Crystal record: Co4Pt3 (Imm2)

Co4Pt3 was built from Rh4Pt3 (Imm2) by replacing Rh by Ru, then replacing Ru by Co.

Structure relaxed by PBEsol in the program VASP. Also run on that structure: r2SCAN (VASP) and GAM (VASP). Relaxed separately: the machine-learned potential PET-OMat-S.

Computing times, on virtual CPUs of a shared Intel Xeon server
Method | k-points | One run
PBEsol (VASP) | 13×13×13 | 4.4 min on 12 CPUs
GAM (VASP) | 13×13×13 | 14 min on 4 CPUs
r2SCAN (VASP) | 13×13×13 | 12 min on 16 CPUs
PET-OMat-S | n/a | under 1 s on 1 CPU
One run is the wall time to compute the 7-atom cell from scratch, at fixed geometry with those k-points, plus any analysis of its bands, orbitals and charges, which differs between methods.

GAM is a nonseparable gradient functional of the Minnesota family, made for molecules, including those with transition metals. The density of states is a broadened average over interpolated bands, and can be 20% or more from the value at the Fermi level itself. The spins were started parallel, and another order may lie lower.

Formation energy (eV/atom): PBEsol gives −0.034, PET-OMat-S gives −0.056
Spin moment per atom (μB): PBEsol gives 1.15, r2SCAN gives 1.26, GAM gives 1.25
Volume per atom (Å³): PBEsol gives 12.61, PET-OMat-S gives 13.13
Bulk modulus (GPa): PET-OMat-S gives 185
Density of states at E_F (states/eV per atom): PBEsol gives 1.04, r2SCAN gives 0.81, GAM gives 1.00

It has no band gap in PBEsol, and the states at the Fermi level are mainly Co d and Pt d.

At 0 K, PET-OMat-S finds no imaginary vibration in a supercell of 56 atoms.

The crystal is orthorhombic (Imm2). Its primitive cell in POSCAR format:
Co4Pt3
1.0
-2.642 0 0
0 3.583 0
1.321 -1.7915 -9.3247
Co Pt
4 3
Direct
0.9931 0.9931 0.9863
0.8679 0.8679 0.7359
0.7214 0.7214 0.4429
0.4295 0.4295 0.8591
0.5645 0.5645 0.1291
0.2951 0.2951 0.5903
0.1501 0.1501 0.3002